Orthorhombic Sc2CrAsP from first principles

The starting structure is that of Sc3As2 (Pnma), with the Sc on one of its sites replaced by Cr, and the As on one of its sites replaced by P.

VASP relaxed the atoms and the lattice in PBE, with PBE PAW potentials (P, Sc_sv, Cr_pv, As), a 520 eV cutoff, Gaussian smearing of 0.1 eV and 4×7×2 k-points along the computed cell's own vectors. The spins are collinear and spin–orbit coupling is left out, so no moment has an orbital part. An atom's moment is the part within a sphere round it, so the atoms' moments needn't add up to the cell's. In a test, such moments on V to Ni lay typically 0.2 to 0.4 μB from measured ordered moments. In a test, a search of spin orders like the one below ended with antiparallel spins for three in four known antiferromagnets, and with parallel ones for seven in eight ferromagnets.

Computing times, on virtual CPUs of a shared Intel Xeon server
Method | k-points | Work | Runs | Total CPU time
PBE (VASP) | 4×7×2 | 1 cell of 20 atoms, relaxed | 9 | 8.5 h
A total includes any relaxation, mostly from another method's geometry, and further runs for band edges, spin states, other properties or references, whose cells and meshes can differ.

The PBE formation energy is against the pure elements, each relaxed by the same method, and has no fitted corrections. In a test on known compounds, such values lay typically 0.05 eV per atom from measured enthalpies, and over 0.18 in one case of ten. It doesn't show whether the crystal is stable against other compounds.

The crystal is orthorhombic (Pnma). Its 20-atom cell in POSCAR format:
Sc2CrAsP
1.0
6.8066 0 0
0 3.7138 0
0 0 13.9678
P Sc Cr As
4 8 4 4
Direct
0.2289 0.75 0.96
0.7289 0.75 0.54
0.7711 0.25 0.04
0.2711 0.25 0.46
0.0062 0.75 0.4014
0.5062 0.75 0.0986
0.9938 0.25 0.5986
0.4938 0.25 0.9014
0.1547 0.75 0.7777
0.6547 0.75 0.7223
0.8453 0.25 0.2223
0.3453 0.25 0.2777
0.3696 0.75 0.559
0.8696 0.75 0.941
0.6304 0.25 0.441
0.1304 0.25 0.059
0.1295 0.75 0.1909
0.6295 0.75 0.3091
0.8705 0.25 0.8091
0.3705 0.25 0.6909

Spin moments in μB, in the same order of atoms:
PBE: −0.02 0.02 0.02 −0.02 0.03 −0.03 −0.03 0.03 0.00 0.00 0.00 0.00 2.43 −2.43 −2.43 2.43 −0.02 0.02 0.02 −0.02

Net spin moment of the 20-atom cell: PBE gives 0.00 μB
Formation energy: PBE gives −0.902 eV/atom
Volume: PBE gives 17.65 Å³ per atom

In PBE the state given has antiparallel spins that cancel, and no gap or one of under 0.1 eV. Its spins started with sizes of 3 μB on Cr. The crystal was first relaxed from a start with parallel spins, and two other patterns of signs were then tried at that geometry. The lower lay 110 meV per atom of Cr below the first state, so it was relaxed in its turn and is the one given. The first had parallel spins, with a net moment of 3.81 μB for this cell. An order that wasn't tried may lie lower. The relaxation kept the symmetry of the atoms and their starting spins. Any distortions of under 0.02 Å were then averaged out.